Relaxed structures: Nb2W5

Films of Nb2W5 were cut with (0001) or (10-11) faces. Each has the bulk's composition, and bare surfaces. Indices refer to the conventional cell of the ordered crystal (R-3m). On the cubic axes of the simpler crystal in which Nb and W aren't told apart, (0001) is of the type {111} and (10-11) is of the type {433}. The in-plane lattice was held at the bulk's, and all atoms relaxed.

The (0001) surface of Nb2W5 (R-3m), 12.9 Å film, relaxed in r2SCAN:
14
Lattice="4.5223 0 0 -2.2612 3.9165 0 0 0 24.9207" pbc="T T F"
W 2.261 1.305 6.707
W 0 2.611 7.4
Nb 0 0 8.185
W 2.261 1.305 9.22
Nb 0 2.611 10.133
W 0 0 11.124
W 2.261 1.305 11.979
W 0 2.611 12.941
W 0 0 13.797
Nb 2.261 1.305 14.788
W 0 2.611 15.701
Nb 0 0 16.736
W 2.261 1.305 17.521
W 0 2.611 18.214

The (0001) surface of Nb2W5 (R-3m), 12.9 Å film, relaxed in PBEsol:
14
Lattice="4.4977 0 0 -2.2488 3.8951 0 0 0 24.9207" pbc="T T F"
W 2.249 1.298 6.743
W 0 2.597 7.432
Nb 0 0 8.208
W 2.249 1.298 9.248
Nb 0 2.597 10.147
W 0 0 11.127
W 2.249 1.298 11.983
W 0 2.597 12.937
W 0 0 13.794
Nb 2.249 1.298 14.774
W 0 2.597 15.673
Nb 0 0 16.713
W 2.249 1.298 17.489
W 0 2.597 18.178

The (10-11) surface of Nb2W5 (R-3m), 7.6 Å film, relaxed in r2SCAN:
14
Lattice="6.9922 0.0052 0 -1.4656 4.2782 0 0 0 20.11" pbc="T T F"
W 3.259 3.507 6.803
Nb 0.404 0.138 7.07
W 2.973 1.018 7.714
W 5.516 1.89 8.1
W 1.06 2.753 8.569
Nb 3.684 3.652 9.266
W 0.786 0.269 9.752
W 3.27 1.12 10.358
Nb 5.898 2.021 10.844
W 1.53 2.914 11.541
W 4.067 3.783 12.01
W 1.083 0.371 12.396
Nb 3.652 1.251 13.04
W -0.669 2.161 13.307

The (10-11) surface of Nb2W5 (R-3m), 7.6 Å film, relaxed in PBEsol:
14
Lattice="6.9494 0.0036 0 -1.4577 4.2549 0 0 0 20.11" pbc="T T F"
W 3.251 3.491 6.819
Nb 0.397 0.136 7.097
W 2.952 1.011 7.722
W 5.479 1.877 8.115
W 1.061 2.74 8.587
Nb 3.661 3.631 9.278
W 0.775 0.266 9.751
W 3.255 1.115 10.359
Nb 5.861 2.008 10.832
W 1.512 2.895 11.523
W 4.043 3.762 11.995
W 1.079 0.37 12.388
Nb 3.634 1.245 13.013
W -0.678 2.145 13.291
